Relaxed structures: CaPtN

Biaxial strain was applied to CaPtN in the (110) plane. Positive strain is tensile. Indices refer to the conventional cell of the ordered crystal (P42/mmc). The atoms and the rest of the lattice relaxed, so that the only stress is the imposed one.

CaPtN (P42/mmc), relaxed in optB88-vdW (VASP):
{"group": "P4_2/mmc", "cell": {"a": 3.804, "c": 7.024}, "sites": [["Ca", "2e", 0, 0, 0.25], ["N", "2c", 0, 0.5, 0], ["Pt", "2b", 0.5, 0.5, 0]]}

CaPtN (P42/mmc), relaxed in r2SCAN+SOC (our DFT code):
{"group": "P4_2/mmc", "cell": {"a": 3.778, "c": 7.048}, "sites": [["Ca", "2e", 0, 0, 0.25], ["N", "2c", 0, 0.5, 0], ["Pt", "2b", 0.5, 0.5, 0]]}

CaPtN (P42/mmc), relaxed in HSE06 (our DFT code):
{"group": "P4_2/mmc", "cell": {"a": 3.766, "c": 7.152}, "sites": [["Ca", "2e", 0, 0, 0.25], ["N", "2c", 0, 0.5, 0], ["Pt", "2b", 0.5, 0.5, 0]]}

CaPtN (P42/mmc), +1.5% biaxial strain in the (110) plane, relaxed in r2SCAN (our DFT code):
{"group": "Cccm", "cell": {"a": 5.269, "b": 5.426, "c": 7.158}, "sites": [["Ca", "4a", 0, 0, 0.25], ["N", "4f", 0.25, 0.25, 0.5], ["Pt", "4d", 0, 0.5, 0]]}

CaPtN (P42/mmc), +1.5% biaxial strain in the (110) plane, relaxed in PBEsol (our DFT code):
{"group": "Cccm", "cell": {"a": 5.242, "b": 5.398, "c": 7.07}, "sites": [["Ca", "4a", 0, 0, 0.25], ["N", "4f", 0.25, 0.25, 0.5], ["Pt", "4d", 0, 0.5, 0]]}

CaPtN (P42/mmc), +1.5% biaxial strain in the (110) plane, relaxed in r2SCAN+SOC (our DFT code):
{"group": "Cccm", "cell": {"a": 5.267, "b": 5.424, "c": 7.154}, "sites": [["Ca", "4a", 0, 0, 0.25], ["N", "4f", 0.25, 0.25, 0.5], ["Pt", "4d", 0, 0.5, 0]]}

CaPtN (P42/mmc), +1.5% biaxial strain in the (110) plane, relaxed in HSE06 (our DFT code):
{"group": "Cccm", "cell": {"a": 5.249, "b": 5.405, "c": 7.259}, "sites": [["Ca", "4a", 0, 0, 0.25], ["N", "4f", 0.25, 0.25, 0.5], ["Pt", "4d", 0, 0.5, 0]]}

CaPtN (P42/mmc), +3% biaxial strain in the (110) plane, relaxed in r2SCAN (our DFT code):
{"group": "Cccm", "cell": {"a": 5.192, "b": 5.506, "c": 7.264}, "sites": [["Ca", "4a", 0, 0, 0.25], ["N", "4f", 0.25, 0.25, 0.5], ["Pt", "4d", 0, 0.5, 0]]}

CaPtN (P42/mmc), +3% biaxial strain in the (110) plane, relaxed in PBEsol (our DFT code):
{"group": "Cccm", "cell": {"a": 5.166, "b": 5.477, "c": 7.175}, "sites": [["Ca", "4a", 0, 0, 0.25], ["N", "4f", 0.25, 0.25, 0.5], ["Pt", "4d", 0, 0.5, 0]]}

CaPtN (P42/mmc), +3% biaxial strain in the (110) plane, relaxed in r2SCAN+SOC (our DFT code):
{"group": "Cccm", "cell": {"a": 5.19, "b": 5.504, "c": 7.26}, "sites": [["Ca", "4a", 0, 0, 0.25], ["N", "4f", 0.25, 0.25, 0.5], ["Pt", "4d", 0, 0.5, 0]]}

CaPtN (P42/mmc), +3% biaxial strain in the (110) plane, relaxed in HSE06 (our DFT code):
{"group": "Cccm", "cell": {"a": 5.173, "b": 5.485, "c": 7.366}, "sites": [["Ca", "4a", 0, 0, 0.25], ["N", "4f", 0.25, 0.25, 0.5], ["Pt", "4d", 0, 0.5, 0]]}

CaPtN (P42/mmc), +4.5% biaxial strain in the (110) plane, relaxed in r2SCAN (our DFT code):
{"group": "Cccm", "cell": {"a": 5.116, "b": 5.587, "c": 7.37}, "sites": [["Ca", "4a", 0, 0, 0.25], ["N", "4f", 0.25, 0.25, 0.5], ["Pt", "4d", 0, 0.5, 0]]}

CaPtN (P42/mmc), +4.5% biaxial strain in the (110) plane, relaxed in PBEsol (our DFT code):
{"group": "Cccm", "cell": {"a": 5.091, "b": 5.557, "c": 7.279}, "sites": [["Ca", "4a", 0, 0, 0.25], ["N", "4f", 0.25, 0.25, 0.5], ["Pt", "4d", 0, 0.5, 0]]}

CaPtN (P42/mmc), +4.5% biaxial strain in the (110) plane, relaxed in optB88-vdW (VASP):
{"group": "Cccm", "cell": {"a": 5.145, "b": 5.621, "c": 7.341}, "sites": [["Ca", "4a", 0, 0, 0.25], ["N", "4f", 0.25, 0.25, 0.5], ["Pt", "4d", 0, 0.5, 0]]}

CaPtN (P42/mmc), +4.5% biaxial strain in the (110) plane, relaxed in r2SCAN+SOC (our DFT code):
{"group": "Cccm", "cell": {"a": 5.114, "b": 5.584, "c": 7.366}, "sites": [["Ca", "4a", 0, 0, 0.25], ["N", "4f", 0.25, 0.25, 0.5], ["Pt", "4d", 0, 0.5, 0]]}

CaPtN (P42/mmc), +4.5% biaxial strain in the (110) plane, relaxed in HSE06 (our DFT code):
{"group": "Cccm", "cell": {"a": 5.097, "b": 5.565, "c": 7.474}, "sites": [["Ca", "4a", 0, 0, 0.25], ["N", "4f", 0.25, 0.25, 0.5], ["Pt", "4d", 0, 0.5, 0]]}

CaPtN (P42/mmc), +4.5% biaxial strain in the (110) plane, other dimensions held, relaxed in r2SCAN (our DFT code):
{"group": "Cccm", "cell": {"a": 5.346, "b": 5.587, "c": 7.37}, "sites": [["Ca", "4a", 0, 0, 0.25], ["N", "4f", 0.25, 0.25, 0.5], ["Pt", "4d", 0, 0.5, 0]]}

CaPtN (P42/mmc), +4.5% biaxial strain in the (110) plane, other dimensions held, relaxed in PBEsol (our DFT code):
{"group": "Cccm", "cell": {"a": 5.318, "b": 5.557, "c": 7.279}, "sites": [["Ca", "4a", 0, 0, 0.25], ["N", "4f", 0.25, 0.25, 0.5], ["Pt", "4d", 0, 0.5, 0]]}

CaPtN (P42/mmc), +4.5% biaxial strain in the (110) plane, other dimensions held, relaxed in r2SCAN+SOC (our DFT code):
{"group": "Cccm", "cell": {"a": 5.343, "b": 5.584, "c": 7.366}, "sites": [["Ca", "4a", 0, 0, 0.25], ["N", "4f", 0.25, 0.25, 0.5], ["Pt", "4d", 0, 0.5, 0]]}

CaPtN (P42/mmc), +4.5% biaxial strain in the (110) plane, other dimensions held, relaxed in HSE06 (our DFT code):
{"group": "Cccm", "cell": {"a": 5.325, "b": 5.565, "c": 7.474}, "sites": [["Ca", "4a", 0, 0, 0.25], ["N", "4f", 0.25, 0.25, 0.5], ["Pt", "4d", 0, 0.5, 0]]}
